Relaxed structures: In5N2As3

A uniaxial stress strained In5N2As3 along [0001]. Positive strain is tensile. Indices refer to the conventional cell of the ordered crystal (R3m). The atoms and the rest of the lattice relaxed, so that the only stress is the imposed one.

In5N2As3 (R3m), relaxed in r2SCAN:
{"group": "R3m", "cell": {"a": 3.986, "c": 49.94}, "sites": [["As", "3a", 0, 0, 0.0009], ["As", "3a", 0, 0, 0.2048], ["As", "3a", 0, 0, 0.7972], ["In", "3a", 0, 0, 0.0537], ["In", "3a", 0, 0, 0.2578], ["In", "3a", 0, 0, 0.4412], ["In", "3a", 0, 0, 0.6453], ["In", "3a", 0, 0, 0.8493], ["N", "3a", 0, 0, 0.398], ["N", "3a", 0, 0, 0.6019]]}

In5N2As3 (R3m), -0.8% uniaxial strain along [0001], relaxed in r2SCAN:
{"group": "R3m", "cell": {"a": 3.996, "c": 49.554}, "sites": [["As", "3a", 0, 0, 0.2029], ["As", "3a", 0, 0, 0.7953], ["As", "3a", 0, 0, 0.9992], ["In", "3a", 0, 0, 0.1506], ["In", "3a", 0, 0, 0.3546], ["In", "3a", 0, 0, 0.5587], ["In", "3a", 0, 0, 0.7421], ["In", "3a", 0, 0, 0.9463], ["N", "3a", 0, 0, 0.3983], ["N", "3a", 0, 0, 0.6021]]}

In5N2As3 (R3m), -0.8% uniaxial strain along [0001], relaxed in PBEsol:
{"group": "R3m", "cell": {"a": 3.971, "c": 49.575}, "sites": [["As", "3a", 0, 0, 0.001], ["As", "3a", 0, 0, 0.2049], ["As", "3a", 0, 0, 0.7972], ["In", "3a", 0, 0, 0.0539], ["In", "3a", 0, 0, 0.2581], ["In", "3a", 0, 0, 0.4411], ["In", "3a", 0, 0, 0.6451], ["In", "3a", 0, 0, 0.8493], ["N", "3a", 0, 0, 0.3977], ["N", "3a", 0, 0, 0.6016]]}

In5N2As3 (R3m), +0.8% uniaxial strain along [0001], relaxed in r2SCAN:
{"group": "R3m", "cell": {"a": 3.977, "c": 50.353}, "sites": [["As", "3a", 0, 0, 0.2028], ["As", "3a", 0, 0, 0.7952], ["As", "3a", 0, 0, 0.999], ["In", "3a", 0, 0, 0.1508], ["In", "3a", 0, 0, 0.3549], ["In", "3a", 0, 0, 0.5589], ["In", "3a", 0, 0, 0.7423], ["In", "3a", 0, 0, 0.9464], ["N", "3a", 0, 0, 0.398], ["N", "3a", 0, 0, 0.6019]]}

In5N2As3 (R3m), +0.8% uniaxial strain along [0001], relaxed in PBEsol:
{"group": "R3m", "cell": {"a": 3.951, "c": 50.375}, "sites": [["As", "3a", 0, 0, 0.0012], ["As", "3a", 0, 0, 0.2051], ["As", "3a", 0, 0, 0.7973], ["In", "3a", 0, 0, 0.0538], ["In", "3a", 0, 0, 0.258], ["In", "3a", 0, 0, 0.4408], ["In", "3a", 0, 0, 0.6449], ["In", "3a", 0, 0, 0.849], ["N", "3a", 0, 0, 0.398], ["N", "3a", 0, 0, 0.6019]]}

In5N2As3 (R3m), +1.6% uniaxial strain along [0001], relaxed in r2SCAN:
{"group": "Cm", "cell": {"a": 6.873, "b": 3.968, "c": 17.072, "beta": 97.72}, "sites": [["As", "2a", 0.2027, 0, 0.6081], ["As", "2a", 0.2951, 0.5, 0.3853], ["As", "2a", 0.4989, 0.5, 0.9967], ["In", "2a", 0.059, 0.5, 0.677], ["In", "2a", 0.151, 0, 0.4529], ["In", "2a", 0.2423, 0.5, 0.2269], ["In", "2a", 0.355, 0, 0.0649], ["In", "2a", 0.4465, 0.5, 0.8394], ["N", "2a", 0.1018, 0.5, 0.8052], ["N", "2a", 0.3979, 0, 0.1937]]}

In5N2As3 (R3m), +1.6% uniaxial strain along [0001], relaxed in PBEsol:
{"group": "R3m", "cell": {"a": 3.941, "c": 50.775}, "sites": [["As", "3a", 0, 0, 0.2026], ["As", "3a", 0, 0, 0.7949], ["As", "3a", 0, 0, 0.9987], ["In", "3a", 0, 0, 0.1511], ["In", "3a", 0, 0, 0.3553], ["In", "3a", 0, 0, 0.5593], ["In", "3a", 0, 0, 0.7421], ["In", "3a", 0, 0, 0.9462], ["N", "3a", 0, 0, 0.398], ["N", "3a", 0, 0, 0.6018]]}

In5N2As3 (R3m), +1.6% uniaxial strain along [0001], other dimensions held, relaxed in r2SCAN:
{"group": "R3m", "cell": {"a": 3.986, "c": 50.753}, "sites": [["As", "3a", 0, 0, 0.001], ["As", "3a", 0, 0, 0.2048], ["As", "3a", 0, 0, 0.7972], ["In", "3a", 0, 0, 0.0536], ["In", "3a", 0, 0, 0.2577], ["In", "3a", 0, 0, 0.4411], ["In", "3a", 0, 0, 0.6451], ["In", "3a", 0, 0, 0.8491], ["N", "3a", 0, 0, 0.3983], ["N", "3a", 0, 0, 0.6021]]}

In5N2As3 (R3m), +1.6% uniaxial strain along [0001], other dimensions held, relaxed in PBEsol:
{"group": "R3m", "cell": {"a": 3.961, "c": 50.775}, "sites": [["As", "3a", 0, 0, 0.0012], ["As", "3a", 0, 0, 0.205], ["As", "3a", 0, 0, 0.7973], ["In", "3a", 0, 0, 0.0538], ["In", "3a", 0, 0, 0.2579], ["In", "3a", 0, 0, 0.4408], ["In", "3a", 0, 0, 0.6448], ["In", "3a", 0, 0, 0.849], ["N", "3a", 0, 0, 0.3982], ["N", "3a", 0, 0, 0.602]]}
